Computed properties of Ti4Cr (I4/m)

This crystal was derived from Ti4Mo (I4/m) by replacing Mo by Cr.

Method
We optimised the atoms and lattice with plane-wave r2SCAN in our DFT code, keeping the symmetry. For comparison we relaxed it with the hybrid HSE06 (our DFT code) and PBEsol (our DFT code).

Computing times, on virtual CPUs of a shared AMD EPYC server
Method | k-points | One run
r2SCAN (our DFT code) | 13×13×13 | 1.7 min on 1 CPU
PBEsol (our DFT code) | 13×13×13 | 63 s on 1 CPU
TASK (VASP) | 13×13×13 | not given
r2SCAN+rVV10 (our DFT code) | 13×13×13 | 61 s on 1 CPU
HSE03 (our DFT code) | 11×11×11 | 37 s on 12 CPUs
HSE06 (our DFT code) | 11×11×11 | 37 s on 12 CPUs
RPA@r2SCAN (VASP) | n/a | not given
One run is the wall time to compute the 5-atom cell from scratch, at fixed geometry with those k-points, plus any analysis of its bands, orbitals and charges, which differs between methods. The RPA's time for a cell covers about twenty starts of its program, on the primitive cell and several k-meshes, which count as one run.

The properties listed below are for a state with no moment on Cr. HSE06 tends to make a metal's bands too wide and its moments too large, so a GGA is often nearer to measurement. The density of states is a broadened average over interpolated bands, and can be 20% or more from the value at the Fermi level itself.

Structure
The crystal is tetragonal (I4/m). Its primitive cell in fractional coordinates:
a, b, c = 5.313, 5.313, 5.313 Å; α, β, γ = 94.87°, 94.87°, 146.13°
Ti 0.2293 0.4113 0.6406
Ti 0.7707 0.5887 0.3594
Ti 0.5887 0.2293 0.8181
Ti 0.4113 0.7707 0.1819
Cr 0 0 0

Properties
Property | r2SCAN | HSE06 | PBEsol
Formation energy (eV/atom) | 0.082 | 0.213 | 0.018
Volume per atom (Å³) | 15.99 | 16.08 | 15.40
Bulk modulus (GPa) | n/a | n/a | 126
Density of states at E_F (states/eV per atom) | 1.29 | 0.73 | 1.41
Shear modulus (GPa) | n/a | n/a | 40
Debye temperature from elasticity (K) | n/a | n/a | 372

It has no band gap in r2SCAN, and the states at the Fermi level are mainly Ti d. It has none in HSE03 or HSE06 either. The machine-learned potential SevenNet-l3i5 disagrees on the Debye temperature from elasticity, giving 161 K.

Stability
At 0 K, r2SCAN finds no imaginary vibration at the zone centre. In r2SCAN it is unstable against its elements. The RPA's numerical error is about 5 meV per atom in a crystal with a clear gap and 15 in one without, or at times three times that, so it doesn't resolve smaller differences. Its formation energies count from magnetic elements whose own energies can be 0.1 to 0.2 eV per atom off. In RPA@r2SCAN (VASP), at the r2SCAN geometry, this crystal's formation energy from the elements is 0.070 eV/atom.